Crystal record: SnMoS2Se2 (Cm)

The starting structure is that of SnSSe (P3m1), with 1/2 of the Sn replaced by Mo in one ordered arrangement.

Method
rVV10: plane-wave DFT, gave the structure

Computing times, on virtual CPUs of a shared Intel Xeon (Granite Rapids) server
Method | k-points | One run
rVV10 | 11×7×11 | 1.9 min on 4 CPUs
r2SCAN | 11×7×11 | 2.5 min on 2 CPUs
HSEsol | 6×4×6 | 3.6 min on 6 CPUs
One run is the wall time to compute the 6-atom cell from scratch, at fixed geometry with those k-points, plus any analysis of its bands, orbitals and charges, which differs between methods.

A machine-learned potential finds that this structure, once disturbed, distorts and gains at least 43 meV per atom. The density of states is a broadened average over interpolated bands, and can be 20% or more from the value at the Fermi level itself. The orbitals' densities at the program's own Fermi level add up to more than the rVV10 density of states. Two such values in three are over 10% too low, and some by half. The formation energy's elemental references include the S8 molecule. The geometry comes from the rVV10 functional, which tends to make lattice constants too large, by up to about 3%.

Structure
The crystal is monoclinic, Cm (No. 8), with a = 13.245 Å, b = 3.608 Å, c = 6.844 Å, β = 119.5°. Its sites are S 2a (0.3747, 0, 0.052), 2a (0.8767, 0, 0.511); Se 2a (0.6255, 0, 0.597), 2a (0.1336, 0, 0.173); Mo 2a (0.9753, 0, 0.319); Sn 2a (0.5142, 0, 0.848).

Properties
Property | rVV10
Formation energy (eV/atom) | −0.422
Volume per atom (Å³) | 23.71
Density of states at E_F (states/eV per atom) | 0.36

It has no band gap in rVV10.